Orthorhombic Ni4Si2P from first principles

The starting structure is that of Ru4Si3 (Pnma), with Ru replaced by Ni, and the Si on one of its sites replaced by P.

Method
VASP relaxed the atoms and the lattice in PBE, with PBE PAW potentials (Si, P, Ni_pv), a 520 eV cutoff, Gaussian smearing of 0.1 eV and 6×7×2 k-points along the computed cell's own vectors. The spins are collinear and spin–orbit coupling is left out, so no moment has an orbital part. An atom's moment is the part within a sphere round it, so the atoms' moments needn't add up to the cell's.

Computing times, on virtual CPUs of a shared server
Method | k-points | Work | Runs | Total CPU time
PBE (VASP) | 6×7×2 | 1 cell of 28 atoms, relaxed | 5 | 6.9 h
A total includes any relaxation, mostly from another method's geometry, and further runs for band edges, spin states, other properties or references, whose cells and meshes can differ.

The atoms moved far, or the cell changed much in shape, as it relaxed. So its bonds may not be those of the starting structure. The PBE formation energy is against the pure elements, each relaxed by the same method, and has no fitted corrections. In a test on known compounds, such values lay typically 0.05 eV per atom from measured enthalpies, and over 0.18 in one case of ten. It doesn't show whether the crystal is stable against other compounds.

Results
Property | Method and value
Net spin moment of the 28-atom cell | PBE gives 0.00 μB
Formation energy | PBE gives −0.382 eV/atom
Volume | PBE gives 11.54 Å³ per atom

In PBE the state given has no atom with a moment of 0.1 μB or more, and no gap or one of under 0.1 eV. Its spins started with sizes of 1.5 μB on Ni. The crystal was relaxed from a start with parallel spins. No antiparallel start was tried, and one might keep its moments. The relaxation kept the symmetry of the atoms and their starting spins. Any distortions of under 0.02 Å were then averaged out.

Structure
The crystal is orthorhombic, Pnma (No. 62), with a = 4.927 Å, b = 3.702 Å, c = 17.718 Å. These and the sites are of the conventional cell, and the computed one has 28 atoms.

Element | Site | Position | Spin moment in PBE (μB)
Si | 4c | 0.1732, 3/4, 0.4048 | 0.00
Si | 4c | 0.0501, 1/4, 0.2119 | 0.00
P | 4c | 0.1243, 1/4, 0.0561 | 0.00
Ni | 4c | 0.2370, 1/4, 0.7761 | 0.00
Ni | 4c | 0.1516, 3/4, 0.1300 | 0.00
Ni | 4c | 0.1786, 1/4, 0.4914 | 0.00
Ni | 4c | 0.4903, 1/4, 0.1561 | 0.00